CrMo3C2N2 (P-3m1)

The starting structure is that of MoN (P6_3/mmc), with 1/4 of the Mo replaced by Cr and 1/2 of the N replaced by C in one ordered arrangement.

PBEsol: plane-wave DFT (VASP), gave the structure
PET-OMat-S: machine-learned potential, relaxed for itself

Computing times, on virtual CPUs of a shared server
Method | k-points | One run
PBEsol (VASP) | 16×16×4 | 3.6 min on 1 CPU
TPSS (VASP) | 16×16×4 | 7.8 min on 1 CPU
PET-OMat-S | n/a | under 1 s on 1 CPU
One run is the wall time to compute the 8-atom cell from scratch, at fixed geometry with those k-points, plus any analysis of its bands, orbitals and charges, which differs between methods.

The properties listed below are for a state without spin. A further run found that under PBEsol a magnetic state lies lower, so the missing moment comes from the set-up and isn't that functional's prediction. The formation energy's elemental references include diamond-cubic C. The density of states is a broadened average over interpolated bands, and can be 20% or more from the value at the Fermi level itself.

The crystal is trigonal (P-3m1). Its primitive cell in fractional coordinates:
a, b, c = 2.841, 2.841, 10.954 Å; α, β, γ = 90°, 90°, 120°
C 0.6667 0.3333 0.8665
C 0.3333 0.6667 0.1335
N 0.3333 0.6667 0.3863
N 0.6667 0.3333 0.6137
Cr 0 0 0.5
Mo 0 0 0.259
Mo 0 0 0.741
Mo 0 0 0

Method | Formation energy (eV/atom) | Volume per atom (Å³) | Bulk modulus (GPa) | Density of states at E_F (states/eV per atom)
PBEsol | −0.427 | 9.57 | n/a | 0.38
PET-OMat-S | −0.359 | 9.93 | 314 | n/a

It has no band gap in PBEsol, and the states at the Fermi level are mainly Cr d and Mo d. Local-orbital PBEsol in the program SIESTA disagrees on the formation energy, giving −0.551 eV/atom.

At 0 K, PET-OMat-S finds no imaginary vibration in a supercell of 32 atoms.